Computed properties of Sn6SSe5 (Amm2)

The starting structure is that of SnSe (Cmcm), with 1/6 of the Se replaced by S in one ordered arrangement.

How was it computed?
rev-vdW-DF2: plane-wave DFT (VASP), gave the structure
HSE06: hybrid DFT (VASP), at the rev-vdW-DF2 geometry

Computing times, on virtual CPUs of a shared server
Method | k-points | One run
rev-vdW-DF2 (VASP) | 2×6×6 | 3.8 min on 16 CPUs
HSE06 (VASP) | 1×3×3 | 5.3 min on 4 CPUs
One run is the wall time to compute the 12-atom cell from scratch, at fixed geometry with those k-points, plus any analysis of its bands, orbitals and charges, which differs between methods.

A machine-learned potential finds that this structure, once disturbed, distorts and gains at least 7 meV per atom. The formation energy's elemental references include the S8 molecule.

Where are the atoms?
The crystal is orthorhombic (Amm2). Its primitive cell in fractional coordinates:
a, b, c = 12.753, 6.242, 6.242 Å; α, β, γ = 39.62°, 90°, 90°
S 0 0.348 0.348
Se 0.5 0.6438 0.6438
Se 0.6702 0.3616 0.3616
Se 0.1657 0.6396 0.6396
Se 0.3298 0.3616 0.3616
Se 0.8343 0.6396 0.6396
Sn 0.5 0.8773 0.8773
Sn 0.6669 0.128 0.128
Sn 0.1588 0.8733 0.8733
Sn 0.3331 0.128 0.128
Sn 0.8412 0.8733 0.8733
Sn 0 0.1261 0.1261

What does the calculation predict?
Method | Band gap (eV) | Formation energy (eV/atom) | Volume per atom (Å³)
rev-vdW-DF2 | 0.20 | −0.486 | 26.41
HSE06 | 0.51 | n/a | n/a

The rev-vdW-DF2 gap is so narrow that the bands may be crossed or inverted.